Crystal record: Zn2CdMg4STe6 (Cm)

Zn2CdMg4STe6 was derived from Cd3Hg4STe6 (Cm; itself made from HgTe by substitution) by replacing 66.7% of the Cd by Zn in an ordered pattern, then replacing Hg by Mg.

How was it computed?
The geometry is from r2SCAN (VASP, 450 eV cutoff) under symmetry constraints. Single-point runs followed with the hybrid HSE06 (VASP). Values from PBEsol (VASP) follow a separate relaxation.

Computing times, on virtual CPUs of a shared Intel Xeon server
Method | k-points | One run
r2SCAN (VASP) | 6×6×2 | 7.6 min on 8 CPUs
PBEsol (VASP) | 6×6×2 | 5 min on 2 CPUs
HSE06 (VASP) | 3×3×1 | 3.8 min on 6 CPUs
One run is the wall time to compute the 14-atom cell from scratch, at fixed geometry with those k-points, plus any analysis of its bands, orbitals and charges, which differs between methods.

Spin-orbit coupling is left out of the properties listed below, though the crystal holds Te. The formation energy's elemental references include the S8 molecule.

Where are the atoms?
The crystal is monoclinic (Cm). Its primitive cell in POSCAR format:
Zn2CdMg4STe6
1.0
7.3723 -2.2105 0.0287
7.3723 2.2105 0.0287
-1.2888 0 13.1618
S Cd Zn Te Mg
1 1 2 6 4
Direct
0.3869 0.3869 0.3273
0.9985 0.9985 0.9992
0.7182 0.7182 0.8647
0.8597 0.8597 0.409
0.9655 0.9655 0.5829
0.5418 0.5418 0.8812
0.1006 0.1006 0.1895
0.6893 0.6893 0.4566
0.2541 0.2541 0.7616
0.815 0.815 0.0439
0.5489 0.5489 0.2955
0.1542 0.1542 0.5723
0.2877 0.2877 0.1659
0.4296 0.4296 0.7004

What does the calculation predict?
Method | Band gap (eV) | Formation energy (eV/atom) | Volume per atom (Å³) | Harmonic-mean electron mass (m_e)
r2SCAN | 1.82 | −0.876 | 30.65 | 0.208
HSE06 | 2.22 | n/a | n/a | n/a
PBEsol | 1.26 | −0.671 | 30.16 | 0.152

In r2SCAN the gap is direct; the valence edge is mainly Te p; the conduction edge is mainly Zn s and Te s.

What is known of its stability?
At 0 K, the machine-learned potential PET-MAD-S 1.6 finds no imaginary vibration in a supercell of 56 atoms.